Crystal record: PrV4Mn4Co4 (I4/mmm)

The starting structure is that of YMn8Fe4 (I4/mmm), with Y replaced by Pr, the Mn on one of its sites replaced by V, and Fe replaced by Co.

VASP relaxed the atoms and the lattice in PBE, with PBE PAW potentials (V_pv, Mn_pv, Co, Pr_3), a 520 eV cutoff, Gaussian smearing of 0.1 eV and 6×6×6 k-points along the computed cell's own vectors. The spins are collinear and spin–orbit coupling is left out, so no moment has an orbital part. An atom's moment is the part within a sphere round it, so the atoms' moments needn't add up to the cell's. In a test, such moments on V to Ni lay typically 0.2 to 0.4 μB from measured ordered moments. In a test, a search of spin orders like the one below ended with antiparallel spins for three in four known antiferromagnets, and with parallel ones for seven in eight ferromagnets.

Computing times, on virtual CPUs of a shared server
Method | k-points | Work | Runs | Total CPU time
PBE (VASP) | 6×6×6 | 1 cell of 13 atoms, relaxed | 5 | 7 h
A total includes any relaxation, mostly from another method's geometry, and further runs for band edges, spin states, other properties or references, whose cells and meshes can differ.

The 4f electrons of Pr are frozen in the core, as in Pr³⁺, so no computed moment includes theirs. By Hund's rules the free ion has 3.2 μB, from spin and orbit together, and a crystal's field can lower that. The PBE formation energy is against the pure elements, each relaxed by the same method, and has no fitted corrections. In a test on known compounds, such values lay typically 0.05 eV per atom from measured enthalpies, and over 0.18 in one case of ten. It doesn't show whether the crystal is stable against other compounds.

Net spin moment of the 13-atom cell, without the 4f electrons of Pr: PBE gives 7.17 μB
Formation energy: PBE gives −0.069 eV/atom
Volume: PBE gives 13.36 Å³ per atom

In PBE the state given has antiparallel spins that don't cancel, and no gap or one of under 0.1 eV. Its spins started with sizes of 2.5 μB on V, 4 μB on Mn and 2.5 μB on Co. The crystal was first relaxed from a start with parallel spins, and two other patterns of signs were then tried at that geometry. The first state is the one given. The nearest other had antiparallel spins that cancel, and lay 5 meV per atom of Co, Mn or V above it. So small a difference leaves the true order open. The relaxation kept the symmetry of the atoms and their starting spins. Any distortions of under 0.02 Å were then averaged out.

The crystal is tetragonal (I4/mmm). Its 13-atom cell in extended XYZ format, in Å:
13
Lattice="-4.2452 4.2452 2.4089 4.2452 -4.2452 2.4089 4.2452 4.2452 -2.4089" pbc="T T T"
V 3.033 0 0
V 5.457 0 0
V 0 5.457 0
V 0 3.033 0
Mn 2.269 4.245 0
Mn 1.976 0 2.409
Mn 0 1.976 2.409
Mn 4.245 2.269 0
Co 2.123 2.123 1.204
Co 2.123 2.123 -1.204
Co -2.123 2.123 1.204
Co 2.123 -2.123 1.204
Pr 0 0 0

Spin moments in μB, without the 4f electrons of Pr, in the same order of atoms:
PBE: −0.72 −0.72 −0.72 −0.72 2.13 2.13 2.13 2.13 0.51 0.51 0.51 0.51 −0.11